Relaxed structures: SnGe2O6

Biaxial strain was applied to SnGe2O6 in the (001) plane. Positive strain is tensile. Indices refer to the conventional cell of the ordered crystal (C2/c). The atoms and the rest of the lattice relaxed, so that the only stress is the imposed one.

SnGe2O6 (C2/c), relaxed in PBEsol:
{"group": "C2/c", "cell": {"a": 10.046, "b": 9.038, "c": 5.619, "beta": 109.46}, "sites": [["Ge", "8f", 0.1992, 0.4132, 0.7458], ["O", "8f", 0.1112, 0.0711, 0.1371], ["O", "8f", 0.1291, 0.4918, 0.9617], ["O", "8f", 0.1536, 0.2274, 0.7065], ["Sn", "4e", 0, 0.1027, 0.75]]}

SnGe2O6 (C2/c), -0.5% biaxial strain in the (001) plane, relaxed in PBEsol:
{"group": "C2/c", "cell": {"a": 9.996, "b": 8.993, "c": 5.627, "beta": 109.33}, "sites": [["Ge", "8f", 0.1987, 0.4134, 0.744], ["O", "8f", 0.1111, 0.0721, 0.1373], ["O", "8f", 0.1285, 0.4889, 0.9628], ["O", "8f", 0.1535, 0.2267, 0.7021], ["Sn", "4e", 0, 0.1023, 0.75]]}

SnGe2O6 (C2/c), +0.5% biaxial strain in the (001) plane, relaxed in PBEsol:
{"group": "C2/c", "cell": {"a": 10.096, "b": 9.083, "c": 5.609, "beta": 109.58}, "sites": [["Ge", "8f", 0.1997, 0.413, 0.7474], ["O", "8f", 0.1113, 0.0702, 0.1369], ["O", "8f", 0.1298, 0.494, 0.961], ["O", "8f", 0.1535, 0.2281, 0.7097], ["Sn", "4e", 0, 0.1032, 0.75]]}

SnGe2O6 (C2/c), +1% biaxial strain in the (001) plane, relaxed in PBEsol:
{"group": "C2/c", "cell": {"a": 10.146, "b": 9.128, "c": 5.599, "beta": 109.71}, "sites": [["Ge", "8f", 0.2001, 0.4127, 0.7488], ["O", "8f", 0.1115, 0.0693, 0.1366], ["O", "8f", 0.1305, 0.4958, 0.9604], ["O", "8f", 0.1532, 0.2288, 0.7125], ["Sn", "4e", 0, 0.1038, 0.75]]}

SnGe2O6 (C2/c), +1% biaxial strain in the (001) plane, relaxed in r2SCAN:
{"group": "C2/c", "cell": {"a": 10.098, "b": 9.148, "c": 5.587, "beta": 109.79}, "sites": [["Ge", "8f", 0.1989, 0.4123, 0.7458], ["O", "8f", 0.1127, 0.0684, 0.1362], ["O", "8f", 0.132, 0.495, 0.96], ["O", "8f", 0.1504, 0.2305, 0.7101], ["Sn", "4e", 0, 0.1025, 0.75]]}

SnGe2O6 (C2/c), +1% biaxial strain in the (001) plane, other dimensions held, relaxed in PBEsol:
{"group": "C2/c", "cell": {"a": 10.146, "b": 9.128, "c": 5.625, "beta": 109.64}, "sites": [["Ge", "8f", 0.2003, 0.4132, 0.7503], ["O", "8f", 0.1113, 0.0689, 0.1356], ["O", "8f", 0.131, 0.4983, 0.9601], ["O", "8f", 0.1536, 0.2291, 0.7161], ["Sn", "4e", 0, 0.1034, 0.75]]}
